Relaxed structures: SiO2

A uniaxial stress strained SiO2 along [001]. Positive strain is tensile. The atoms and the rest of the lattice relaxed, so that the only stress is the imposed one.

SiO2 (C2/c), relaxed in HSE06 (VASP):
{"group": "C2/c", "cell": {"a": 7.192, "b": 12.426, "c": 7.178, "beta": 119.9}, "sites": [["O", "4c", 0.25, 0.25, 0], ["O", "4e", 0, 0.3695, 0.25], ["O", "8f", 0.0764, 0.1293, 0.5545], ["O", "8f", 0.2177, 0.4617, 0.9812], ["O", "8f", 0.2298, 0.3553, 0.6715], ["Si", "8f", 0.1814, 0.1423, 0.073], ["Si", "8f", 0.2168, 0.4085, 0.4609]]}
